Relaxed structures: SnSiO4

In SnSiO4, every Sn atom was replaced by Ti, Ge or Hf. Each began in the structure of SnSiO4, and the atoms and the lattice relaxed within its symmetry.

SnSiO4 (Cmmm), relaxed in PBE (VASP):
{"group": "Cmmm", "cell": {"a": 6.328, "b": 6.506, "c": 2.979}, "sites": [["O", "4h", 0.2195, 0, 0.5], ["O", "4i", 0, 0.3235, 0], ["Si", "2c", 0, 0.5, 0.5], ["Sn", "2a", 0, 0, 0]]}

TiSiO4 (Cmmm), relaxed in PBE (VASP):
{"group": "Cmmm", "cell": {"a": 6.295, "b": 6.36, "c": 2.805}, "sites": [["O", "4h", 0.2098, 0, 0.5], ["O", "4i", 0, 0.3176, 0], ["Si", "2c", 0, 0.5, 0.5], ["Ti", "2a", 0, 0, 0]]}

HfSiO4 (Cmmm), relaxed in SCAN (GPAW):
{"group": "Cmmm", "cell": {"a": 6.325, "b": 6.508, "c": 2.954}, "sites": [["Hf", "2a", 0, 0, 0], ["O", "4h", 0.2208, 0, 0.5], ["O", "4i", 0, 0.3213, 0], ["Si", "2c", 0, 0.5, 0.5]]}

GeSiO4 (Cmmm), held on the lattice of SnSiO4, relaxed in PBE (VASP):
{"group": "Cmmm", "cell": {"a": 6.328, "b": 6.505, "c": 2.979}, "sites": [["Ge", "2a", 0, 0, 0], ["O", "4h", 0.1993, 0, 0.5], ["O", "4i", 0, 0.3202, 0], ["Si", "2c", 0, 0.5, 0.5]]}
